Relaxed structures: Sn5MgO6

Biaxial strain was applied to Sn5MgO6 in the (001) plane. Positive strain is tensile. Indices refer to the conventional cell of the ordered crystal (P4mm). The atoms and the rest of the lattice relaxed, so that the only stress is the imposed one.

Sn5MgO6 (P4mm), unstable to distortion according to a learned potential, relaxed in LDA (SIESTA):
{"group": "P4mm", "cell": {"a": 3.837, "c": 13.702}, "sites": [["Mg", "1b", 0.5, 0.5, 0.2911], ["O", "2c", 0, 0.5, 0.0022], ["O", "2c", 0, 0.5, 0.324], ["O", "2c", 0, 0.5, 0.6636], ["Sn", "1a", 0, 0, 0.085], ["Sn", "1a", 0, 0, 0.405], ["Sn", "1a", 0, 0, 0.7457], ["Sn", "1b", 0.5, 0.5, 0.5778], ["Sn", "1b", 0.5, 0.5, 0.9159]]}

Sn5MgO6 (P4mm), -0.8% biaxial strain in the (001) plane, relaxed in LDA (SIESTA):
{"group": "P4mm", "cell": {"a": 3.807, "c": 13.848}, "sites": [["Mg", "1b", 0.5, 0.5, 0.2908], ["O", "2c", 0, 0.5, 0.0014], ["O", "2c", 0, 0.5, 0.3253], ["O", "2c", 0, 0.5, 0.6638], ["Sn", "1a", 0, 0, 0.084], ["Sn", "1a", 0, 0, 0.406], ["Sn", "1a", 0, 0, 0.7456], ["Sn", "1b", 0.5, 0.5, 0.5778], ["Sn", "1b", 0.5, 0.5, 0.915]]}

Sn5MgO6 (P4mm), +0.8% biaxial strain in the (001) plane, relaxed in LDA (SIESTA):
{"group": "P4mm", "cell": {"a": 3.868, "c": 13.563}, "sites": [["Mg", "1b", 0.5, 0.5, 0.2917], ["O", "2c", 0, 0.5, 0.0028], ["O", "2c", 0, 0.5, 0.323], ["O", "2c", 0, 0.5, 0.6632], ["Sn", "1a", 0, 0, 0.086], ["Sn", "1a", 0, 0, 0.4042], ["Sn", "1a", 0, 0, 0.7456], ["Sn", "1b", 0.5, 0.5, 0.5777], ["Sn", "1b", 0.5, 0.5, 0.9167]]}

Sn5MgO6 (P4mm), +1.6% biaxial strain in the (001) plane, relaxed in LDA (SIESTA):
{"group": "P4mm", "cell": {"a": 3.899, "c": 13.415}, "sites": [["Mg", "1b", 0.5, 0.5, 0.2923], ["O", "2c", 0, 0.5, 0.0037], ["O", "2c", 0, 0.5, 0.3219], ["O", "2c", 0, 0.5, 0.6628], ["Sn", "1a", 0, 0, 0.0871], ["Sn", "1a", 0, 0, 0.4032], ["Sn", "1a", 0, 0, 0.7455], ["Sn", "1b", 0.5, 0.5, 0.5775], ["Sn", "1b", 0.5, 0.5, 0.9177]]}

Sn5MgO6 (P4mm), +1.6% biaxial strain in the (001) plane, other dimensions held, relaxed in LDA (SIESTA):
{"group": "P4mm", "cell": {"a": 3.899, "c": 13.705}, "sites": [["Mg", "1b", 0.5, 0.5, 0.295], ["O", "2c", 0, 0.5, 0.0014], ["O", "2c", 0, 0.5, 0.3246], ["O", "2c", 0, 0.5, 0.663], ["Sn", "1a", 0, 0, 0.0831], ["Sn", "1a", 0, 0, 0.4042], ["Sn", "1a", 0, 0, 0.744], ["Sn", "1b", 0.5, 0.5, 0.5791], ["Sn", "1b", 0.5, 0.5, 0.9169]]}
